Relaxed structures: AuCu3

The amount of Mg in AuCu3 was varied, by putting it in place of one Cu atom in cells of 32, 16 and 8 atoms. In each cell the atoms and the lattice relaxed.

AuCu3 (Pm-3m), relaxed in vdW-DF-C09 (SIESTA):
{"group": "Pm-3m", "cell": {"a": 3.723}, "sites": [["Au", "1a", 0, 0, 0], ["Cu", "3c", 0, 0.5, 0.5]]}

Mg substituting for Cu in AuCu3 (Pm-3m), 4.17% Mg, relaxed in r2SCAN (our DFT code):
{"group": "P4/mmm", "cell": {"a": 7.513, "c": 7.484}, "sites": [["Au", "4j", 0.2514, 0.2514, 0], ["Au", "4k", 0.2507, 0.2507, 0.5], ["Cu", "1b", 0, 0, 0.5], ["Cu", "1c", 0.5, 0.5, 0], ["Cu", "1d", 0.5, 0.5, 0.5], ["Cu", "2e", 0, 0.5, 0.5], ["Cu", "2f", 0, 0.5, 0], ["Cu", "8s", 0, 0.2573, 0.2539], ["Cu", "8t", 0.2523, 0.5, 0.2505], ["Mg", "1a", 0, 0, 0]]}

Mg substituting for Cu in AuCu3 (Pm-3m), 4.17% Mg, relaxed in PBEsol (our DFT code):
{"group": "P4/mmm", "cell": {"a": 7.48, "c": 7.423}, "sites": [["Au", "4j", 0.2518, 0.2518, 0], ["Au", "4k", 0.2506, 0.2506, 0.5], ["Cu", "1b", 0, 0, 0.5], ["Cu", "1c", 0.5, 0.5, 0], ["Cu", "1d", 0.5, 0.5, 0.5], ["Cu", "2e", 0, 0.5, 0.5], ["Cu", "2f", 0, 0.5, 0], ["Cu", "8s", 0, 0.2571, 0.2537], ["Cu", "8t", 0.2521, 0.5, 0.2506], ["Mg", "1a", 0, 0, 0]]}

Mg substituting for Cu in AuCu3 (Pm-3m), 4.17% Mg, relaxed in r2SCAN+D3(BJ) (our DFT code):
{"group": "P4/mmm", "cell": {"a": 7.458, "c": 7.428}, "sites": [["Au", "4j", 0.2513, 0.2513, 0], ["Au", "4k", 0.2507, 0.2507, 0.5], ["Cu", "1b", 0, 0, 0.5], ["Cu", "1c", 0.5, 0.5, 0], ["Cu", "1d", 0.5, 0.5, 0.5], ["Cu", "2e", 0, 0.5, 0.5], ["Cu", "2f", 0, 0.5, 0], ["Cu", "8s", 0, 0.2566, 0.2537], ["Cu", "8t", 0.2521, 0.5, 0.2504], ["Mg", "1a", 0, 0, 0]]}

Mg substituting for Cu in AuCu3 (Pm-3m), 4.17% Mg, relaxed in HSE06 (our DFT code):
{"group": "P4/mmm", "cell": {"a": 7.587, "c": 7.564}, "sites": [["Au", "4j", 0.2516, 0.2516, 0], ["Au", "4k", 0.2508, 0.2508, 0.5], ["Cu", "1b", 0, 0, 0.5], ["Cu", "1c", 0.5, 0.5, 0], ["Cu", "1d", 0.5, 0.5, 0.5], ["Cu", "2e", 0, 0.5, 0.5], ["Cu", "2f", 0, 0.5, 0], ["Cu", "8s", 0, 0.256, 0.2538], ["Cu", "8t", 0.2518, 0.5, 0.2506], ["Mg", "1a", 0, 0, 0]]}

Mg substituting for Cu in AuCu3 (Pm-3m), 4.17% Mg, relaxed in HISS (our DFT code):
{"group": "P4/mmm", "cell": {"a": 7.579, "c": 7.558}, "sites": [["Au", "4j", 0.2517, 0.2517, 0], ["Au", "4k", 0.2508, 0.2508, 0.5], ["Cu", "1b", 0, 0, 0.5], ["Cu", "1c", 0.5, 0.5, 0], ["Cu", "1d", 0.5, 0.5, 0.5], ["Cu", "2e", 0, 0.5, 0.5], ["Cu", "2f", 0, 0.5, 0], ["Cu", "8s", 0, 0.2559, 0.2539], ["Cu", "8t", 0.2517, 0.5, 0.2506], ["Mg", "1a", 0, 0, 0]]}

Mg substituting for Cu in AuCu3 (Pm-3m), 8.33% Mg, relaxed in r2SCAN (our DFT code):
{"group": "I4/mmm", "cell": {"a": 7.553, "c": 7.484}, "sites": [["Au", "8h", 0.2493, 0.2493, 0.5], ["Cu", "2b", 0, 0, 0.5], ["Cu", "4c", 0, 0.5, 0], ["Cu", "16n", 0, 0.255, 0.2537], ["Mg", "2a", 0, 0, 0]]}

Mg substituting for Cu in AuCu3 (Pm-3m), 8.33% Mg, relaxed in PBEsol (our DFT code):
{"group": "I4/mmm", "cell": {"a": 7.515, "c": 7.437}, "sites": [["Au", "8h", 0.2489, 0.2489, 0.5], ["Cu", "2b", 0, 0, 0.5], ["Cu", "4c", 0, 0.5, 0], ["Cu", "16n", 0, 0.255, 0.2533], ["Mg", "2a", 0, 0, 0]]}

Mg substituting for Cu in AuCu3 (Pm-3m), 8.33% Mg, relaxed in r2SCAN+D3(BJ) (our DFT code):
{"group": "I4/mmm", "cell": {"a": 7.494, "c": 7.435}, "sites": [["Au", "8h", 0.2494, 0.2494, 0.5], ["Cu", "2b", 0, 0, 0.5], ["Cu", "4c", 0, 0.5, 0], ["Cu", "16n", 0, 0.2545, 0.2535], ["Mg", "2a", 0, 0, 0]]}

Mg substituting for Cu in AuCu3 (Pm-3m), 8.33% Mg, relaxed in HSE06 (our DFT code):
{"group": "I4/mmm", "cell": {"a": 7.612, "c": 7.593}, "sites": [["Au", "8h", 0.2492, 0.2492, 0.5], ["Cu", "2b", 0, 0, 0.5], ["Cu", "4c", 0, 0.5, 0], ["Cu", "16n", 0, 0.2541, 0.2534], ["Mg", "2a", 0, 0, 0]]}

Mg substituting for Cu in AuCu3 (Pm-3m), 8.33% Mg, relaxed in HISS (our DFT code):
{"group": "I4/mmm", "cell": {"a": 7.604, "c": 7.588}, "sites": [["Au", "8h", 0.2492, 0.2492, 0.5], ["Cu", "2b", 0, 0, 0.5], ["Cu", "4c", 0, 0.5, 0], ["Cu", "16n", 0, 0.2541, 0.2534], ["Mg", "2a", 0, 0, 0]]}

Mg substituting for Cu in AuCu3 (Pm-3m), 16.7% Mg, relaxed in r2SCAN (our DFT code):
{"group": "I4/mmm", "cell": {"a": 5.371, "c": 7.571}, "sites": [["Au", "4c", 0, 0.5, 0], ["Cu", "2a", 0, 0, 0], ["Cu", "8f", 0.25, 0.25, 0.25], ["Mg", "2b", 0, 0, 0.5]]}

Mg substituting for Cu in AuCu3 (Pm-3m), 16.7% Mg, relaxed in PBEsol (our DFT code):
{"group": "I4/mmm", "cell": {"a": 5.353, "c": 7.499}, "sites": [["Au", "4c", 0, 0.5, 0], ["Cu", "2a", 0, 0, 0], ["Cu", "8f", 0.25, 0.25, 0.25], ["Mg", "2b", 0, 0, 0.5]]}

Mg substituting for Cu in AuCu3 (Pm-3m), 16.7% Mg, relaxed in OFR2 (VASP):
{"group": "I4/mmm", "cell": {"a": 5.346, "c": 7.515}, "sites": [["Au", "4c", 0, 0.5, 0], ["Cu", "2a", 0, 0, 0], ["Cu", "8f", 0.25, 0.25, 0.25], ["Mg", "2b", 0, 0, 0.5]]}

Mg substituting for Cu in AuCu3 (Pm-3m), 16.7% Mg, relaxed in r2SCAN+D3(BJ) (our DFT code):
{"group": "I4/mmm", "cell": {"a": 5.332, "c": 7.511}, "sites": [["Au", "4c", 0, 0.5, 0], ["Cu", "2a", 0, 0, 0], ["Cu", "8f", 0.25, 0.25, 0.25], ["Mg", "2b", 0, 0, 0.5]]}

Mg substituting for Cu in AuCu3 (Pm-3m), 16.7% Mg, relaxed in HSE06 (our DFT code):
{"group": "I4/mmm", "cell": {"a": 5.426, "c": 7.641}, "sites": [["Au", "4c", 0, 0.5, 0], ["Cu", "2a", 0, 0, 0], ["Cu", "8f", 0.25, 0.25, 0.25], ["Mg", "2b", 0, 0, 0.5]]}

Mg substituting for Cu in AuCu3 (Pm-3m), 16.7% Mg, relaxed in HISS (our DFT code):
{"group": "I4/mmm", "cell": {"a": 5.423, "c": 7.631}, "sites": [["Au", "4c", 0, 0.5, 0], ["Cu", "2a", 0, 0, 0], ["Cu", "8f", 0.25, 0.25, 0.25], ["Mg", "2b", 0, 0, 0.5]]}

Mg substituting for Cu in AuCu3 (Pm-3m), 16.7% Mg, relaxed in vdW-DF-C09 (SIESTA):
{"group": "I4/mmm", "cell": {"a": 5.364, "c": 7.539}, "sites": [["Au", "4c", 0, 0.5, 0], ["Cu", "2a", 0, 0, 0], ["Cu", "8f", 0.25, 0.25, 0.25], ["Mg", "2b", 0, 0, 0.5]]}
